Relaxed structures: Li3CeBi2

In Li3CeBi2, a fraction x of the Ce atoms was replaced by La. Every composition used one cell of 12 atoms with 2 of these sites, and the atoms and the lattice relaxed.

Li3CeBi2 (C2/m), spin-polarized, relaxed in PBEsol:
{"group": "C2/m", "cell": {"a": 8.052, "b": 4.65, "c": 7.37, "beta": 90.0}, "sites": [["Bi", "4i", 0.1667, 0.5, 0.7512], ["Ce", "2c", 0, 0, 0.5], ["Li", "2a", 0, 0, 0], ["Li", "4i", 0.1667, 0.5, 0.1487]]}

Li3LaBi2 (C2/m), relaxed in PBEsol:
{"group": "C2/m", "cell": {"a": 8.116, "b": 4.688, "c": 7.467, "beta": 90.02}, "sites": [["Bi", "4i", 0.1667, 0.5, 0.7549], ["La", "2c", 0, 0, 0.5], ["Li", "2a", 0, 0, 0], ["Li", "4i", 0.1666, 0.5, 0.1452]]}
